Crystal record: Au2In3Sb (R3m)

This crystal was modelled from Au2In3Sn (R3m; itself made from AuIn2 by substitution) by replacing Sn by Sb.

Structure relaxed by PBEsol in the program VASP. Relaxed separately: the machine-learned potential PET-OMAD-S.

Computing times, on virtual CPUs of a shared server
Method | k-points | One run
PBEsol (VASP) | 10×10×10 | 2.8 min on 2 CPUs
PET-OMAD-S | n/a | under 1 s on 1 CPU
One run is the wall time to compute the 6-atom cell from scratch, at fixed geometry with those k-points, plus any analysis of its bands, orbitals and charges, which differs between methods.

The density of states is a broadened average over interpolated bands, and can be 20% or more from the value at the Fermi level itself.

The crystal is trigonal (R3m). Its primitive cell in POSCAR format:
Au2In3Sb
1.0
4.0264 2.3247 0
-4.0264 2.3247 0
1.3421 -2.3247 7.6696
In Sb Au
3 1 2
Direct
0.1277 0.2555 0.3832
0.6219 0.2439 0.8658
0.8751 0.7501 0.6252
0.3761 0.7522 0.1284
0.9988 0.9977 0.9965
0.5003 0.0006 0.5009

Property | Method and value
Formation energy (eV/atom) | PBEsol gives −0.179, PET-OMAD-S gives −0.174
Volume per atom (Å³) | PBEsol gives 23.93, PET-OMAD-S gives 23.94
Bulk modulus (GPa) | PET-OMAD-S gives 71
Density of states at E_F (states/eV per atom) | PBEsol gives 0.37

It has no band gap in PBEsol.

At 0 K, PET-OMAD-S finds no imaginary vibration in a supercell of 48 atoms.